Relaxed structures: SnGe3

A uniaxial stress strained SnGe3 along [0001]. Positive strain is tensile. The atoms and the rest of the lattice relaxed, so that the only stress is the imposed one.

SnGe3 (P63mc), relaxed in LDA (VASP):
{"group": "P6_3mc", "cell": {"a": 4.147, "c": 13.62}, "sites": [["Ge", "2a", 0, 0, 0.0858], ["Ge", "2a", 0, 0, 0.4067], ["Ge", "2b", "1/3", "2/3", 0.851], ["Sn", "2b", "1/3", "2/3", 0.6565]]}

SnGe3 (P63mc), -3% uniaxial strain along [0001], relaxed in r2SCAN (VASP):
{"group": "P6_3mc", "cell": {"a": 4.194, "c": 13.286}, "sites": [["Ge", "2a", 0, 0, 0.0873], ["Ge", "2a", 0, 0, 0.4057], ["Ge", "2b", "1/3", "2/3", 0.8522], ["Sn", "2b", "1/3", "2/3", 0.6549]]}

SnGe3 (P63mc), -3% uniaxial strain along [0001], relaxed in PBE (GPAW):
{"group": "P6_3mc", "cell": {"a": 4.253, "c": 13.467}, "sites": [["Ge", "2a", 0, 0, 0.0876], ["Ge", "2a", 0, 0, 0.4056], ["Ge", "2b", "1/3", "2/3", 0.852], ["Sn", "2b", "1/3", "2/3", 0.6548]]}

SnGe3 (P63mc), -3% uniaxial strain along [0001], relaxed in LDA (VASP):
{"group": "P6_3mc", "cell": {"a": 4.172, "c": 13.211}, "sites": [["Ge", "2a", 0, 0, 0.0874], ["Ge", "2a", 0, 0, 0.4053], ["Ge", "2b", "1/3", "2/3", 0.8524], ["Sn", "2b", "1/3", "2/3", 0.655]]}

SnGe3 (P63mc), -1.5% uniaxial strain along [0001], relaxed in r2SCAN (VASP):
{"group": "P6_3mc", "cell": {"a": 4.183, "c": 13.491}, "sites": [["Ge", "2a", 0, 0, 0.0865], ["Ge", "2a", 0, 0, 0.4064], ["Ge", "2b", "1/3", "2/3", 0.8515], ["Sn", "2b", "1/3", "2/3", 0.6556]]}

SnGe3 (P63mc), -1.5% uniaxial strain along [0001], relaxed in PBE (GPAW):
{"group": "P6_3mc", "cell": {"a": 4.241, "c": 13.676}, "sites": [["Ge", "2a", 0, 0, 0.0868], ["Ge", "2a", 0, 0, 0.4063], ["Ge", "2b", "1/3", "2/3", 0.8513], ["Sn", "2b", "1/3", "2/3", 0.6555]]}

SnGe3 (P63mc), -1.5% uniaxial strain along [0001], relaxed in LDA (VASP):
{"group": "P6_3mc", "cell": {"a": 4.159, "c": 13.416}, "sites": [["Ge", "2a", 0, 0, 0.0865], ["Ge", "2a", 0, 0, 0.406], ["Ge", "2b", "1/3", "2/3", 0.8516], ["Sn", "2b", "1/3", "2/3", 0.6558]]}

SnGe3 (P63mc), +1.5% uniaxial strain along [0001], relaxed in r2SCAN (VASP):
{"group": "P6_3mc", "cell": {"a": 4.162, "c": 13.902}, "sites": [["Ge", "2a", 0, 0, 0.0853], ["Ge", "2a", 0, 0, 0.4076], ["Ge", "2b", "1/3", "2/3", 0.8505], ["Sn", "2b", "1/3", "2/3", 0.6567]]}

SnGe3 (P63mc), +1.5% uniaxial strain along [0001], relaxed in PBE (GPAW):
{"group": "P6_3mc", "cell": {"a": 4.22, "c": 14.092}, "sites": [["Ge", "2a", 0, 0, 0.0854], ["Ge", "2a", 0, 0, 0.4075], ["Ge", "2b", "1/3", "2/3", 0.8504], ["Sn", "2b", "1/3", "2/3", 0.6567]]}

SnGe3 (P63mc), +1.5% uniaxial strain along [0001], relaxed in LDA (VASP):
{"group": "P6_3mc", "cell": {"a": 4.136, "c": 13.824}, "sites": [["Ge", "2a", 0, 0, 0.0851], ["Ge", "2a", 0, 0, 0.4073], ["Ge", "2b", "1/3", "2/3", 0.8505], ["Sn", "2b", "1/3", "2/3", 0.6571]]}

SnGe3 (P63mc), +3% uniaxial strain along [0001], relaxed in r2SCAN (VASP):
{"group": "P6_3mc", "cell": {"a": 4.153, "c": 14.108}, "sites": [["Ge", "2a", 0, 0, 0.0848], ["Ge", "2a", 0, 0, 0.4082], ["Ge", "2b", "1/3", "2/3", 0.8501], ["Sn", "2b", "1/3", "2/3", 0.657]]}

SnGe3 (P63mc), +3% uniaxial strain along [0001], relaxed in PBE (GPAW):
{"group": "P6_3mc", "cell": {"a": 4.211, "c": 14.3}, "sites": [["Ge", "2a", 0, 0, 0.0848], ["Ge", "2a", 0, 0, 0.408], ["Ge", "2b", "1/3", "2/3", 0.85], ["Sn", "2b", "1/3", "2/3", 0.6571]]}

SnGe3 (P63mc), +3% uniaxial strain along [0001], relaxed in LDA (VASP):
{"group": "P6_3mc", "cell": {"a": 4.125, "c": 14.029}, "sites": [["Ge", "2a", 0, 0, 0.0844], ["Ge", "2a", 0, 0, 0.4079], ["Ge", "2b", "1/3", "2/3", 0.8501], ["Sn", "2b", "1/3", "2/3", 0.6576]]}

SnGe3 (P63mc), +3% uniaxial strain along [0001], other dimensions held, relaxed in r2SCAN (VASP):
{"group": "P6_3mc", "cell": {"a": 4.172, "c": 14.108}, "sites": [["Ge", "2a", 0, 0, 0.0849], ["Ge", "2a", 0, 0, 0.4081], ["Ge", "2b", "1/3", "2/3", 0.8502], ["Sn", "2b", "1/3", "2/3", 0.6568]]}

SnGe3 (P63mc), +3% uniaxial strain along [0001], other dimensions held, relaxed in PBE (GPAW):
{"group": "P6_3mc", "cell": {"a": 4.23, "c": 14.3}, "sites": [["Ge", "2a", 0, 0, 0.085], ["Ge", "2a", 0, 0, 0.408], ["Ge", "2b", "1/3", "2/3", 0.8501], ["Sn", "2b", "1/3", "2/3", 0.6569]]}

SnGe3 (P63mc), +3% uniaxial strain along [0001], other dimensions held, relaxed in LDA (VASP):
{"group": "P6_3mc", "cell": {"a": 4.147, "c": 14.029}, "sites": [["Ge", "2a", 0, 0, 0.0847], ["Ge", "2a", 0, 0, 0.4078], ["Ge", "2b", "1/3", "2/3", 0.8502], ["Sn", "2b", "1/3", "2/3", 0.6573]]}
